SmRhP (I41md)

This crystal was built from LaRhP (I41md) by replacing La by Sm.

PBEsol: plane-wave DFT (our DFT code), gave the structure
HSE06: hybrid DFT (our DFT code), relaxed for itself
PET-OMat-S: machine-learned potential, relaxed for itself
r2SCAN: meta-GGA DFT (VASP), relaxed for itself

Computing times, on virtual CPUs of a shared AMD EPYC server
Method | k-points | One run
PBEsol (our DFT code) | 9×9×9 | 1.9 min on 4 CPUs
r2SCAN (VASP) | 9×9×9 | not given
HSE12s (our DFT code) | 7×7×7 | 28 min on 12 CPUs
HSE06 (our DFT code) | 7×7×7 | 6.2 min on 16 CPUs
PET-OMat-S | n/a | under 1 s on 1 CPU
PBEsol+DMFT (w2dynamics) | 10×10×10 | not given
One run is the wall time to compute the 6-atom cell from scratch, at fixed geometry with those k-points, plus any analysis of its bands, orbitals and charges, which differs between methods. DMFT's k-points and times are for primitive cells, which can have fewer atoms, and one run covers its bands and all the iterations of its loop.

The formation energy's elemental references include orthorhombic P. PBEsol: Without U the 4f levels lie too near the Fermi level. HSE06: An open 4f shell can settle in one of several states, which need not be the lowest. r2SCAN: Without U the 4f levels lie too near the Fermi level. HSE06 tends to make a metal's bands too wide and its moments too large, so a GGA is often nearer to measurement. The density of states is a broadened average over interpolated bands, and can be 20% or more from the value at the Fermi level itself. Bulk SmRhP was computed with parallel spins. At its relaxed geometry under PBEsol, the lower of two antiparallel starts ends within 15 meV per magnetic atom, so the true order is left open.

The crystal is tetragonal (I41md). Its primitive cell in extended XYZ format, in Å:
6
Lattice="0 -4.0414 0 -4.0414 0 0 2.0207 -2.0207 -6.9547" pbc="T T T"
P 0 -4.041 -5.836
P 0 -2.021 -2.358
Rh -2.021 -2.021 -1.2
Rh 0 -2.021 -4.677
Sm 0 -4.041 -0.021
Sm -2.021 -4.041 -3.498

Property | PBEsol | HSE06 | PET-OMat-S | r2SCAN
Formation energy (eV/atom) | −1.155 | n/a | −1.248 | −1.274
Spin moment per atom (μB) | 1.83 | 1.71 | n/a | 1.80
Volume per atom (Å³) | 18.93 | 19.08 | 19.50 | 19.60
Bulk modulus (GPa) | n/a | n/a | 128 | n/a
Density of states at E_F (states/eV per atom) | 3.45 | 0.40 | n/a | 1.27

It has no band gap in PBEsol, and the states at the Fermi level are mainly Sm f. It has none in HSE12s or HSE06 either. Dynamical mean-field theory (PBEsol+DMFT in w2dynamics; U = 4.5 eV and J = 0.67 eV on Rh d; a static U of 2 eV on P p; no 4f states) describes the paramagnet at 600 K. Such results depend on U and J, and some true Mott insulators stay metals. The paramagnet is a Fermi liquid. It has a mass enhancement of 1.0 and no large unscreened d moment.

At 0 K, PET-OMat-S finds no imaginary vibration in a supercell of 24 atoms.